Orthorhombic GaB3As3Sb from first principles

GaB3As3Sb was modelled from GaAl3As3Sb (Pmm2; itself made from AlAs by substitution) by replacing Al by B.

VASP relaxed the cell in PBEsol, with PBE PAW potentials (B, Ga_d, As, Sb), a 520 eV cutoff, Gaussian smearing of 0.02 eV. That geometry also served for the hybrid B3PW91 (PySCF). A copy was also relaxed with the machine-learned potential MACE-MPA-0.

Computing times, on virtual CPUs of a shared server
Method | k-points | One run
PBEsol (VASP) | 7×7×3 | not given
MS2 (GPAW) | 7×7×3 | 2 min on 4 CPUs
B3PW91 (PySCF) | 4×4×2 | not given
MACE-MPA-0 | n/a | under 1 s on 1 CPU
One run is the wall time to compute the 8-atom cell from scratch, at fixed geometry with those k-points, plus any analysis of its bands, orbitals and charges, which differs between methods.

The hardness isn't simulated, but is estimated as 0.151 times the shear modulus, by Teter's empirical rule. In tests on known covalent crystals, that was typically within 20% of the measured hardness, and at times 50% off. It leaves out the hardening of real samples by alloying, dopants and other defects.

The crystal is orthorhombic (Pmm2). Its primitive cell in extended XYZ format, in Å:
8
Lattice="3.597 0 0 0 3.5898 0 0 0 10.3834" pbc="T T T"
B 0 0 0.148
B 0 0 5.143
B 1.799 1.795 2.447
Ga 1.799 1.795 7.833
As 1.799 0 9.392
As 0 1.795 6.277
As 0 1.795 1.306
Sb 1.799 0 3.795

Ga has 4 As at 2.38 Å.

At 0 K, PBEsol finds no imaginary vibration at the zone centre. In PBEsol it is unstable against its elements.

Band gap (eV): PBEsol gives 0.20, B3PW91 gives 1.35
Formation energy (eV/atom): PBEsol gives 0.130, MACE-MPA-0 gives 0.110
Volume per atom (Å³): PBEsol gives 16.76, MACE-MPA-0 gives 17.15
Bulk modulus (GPa): PBEsol gives 108, MACE-MPA-0 gives 100
Vickers hardness estimate (GPa): PBEsol gives 12.3, MACE-MPA-0 gives 7.1
Shear modulus (GPa): PBEsol gives 82, MACE-MPA-0 gives 47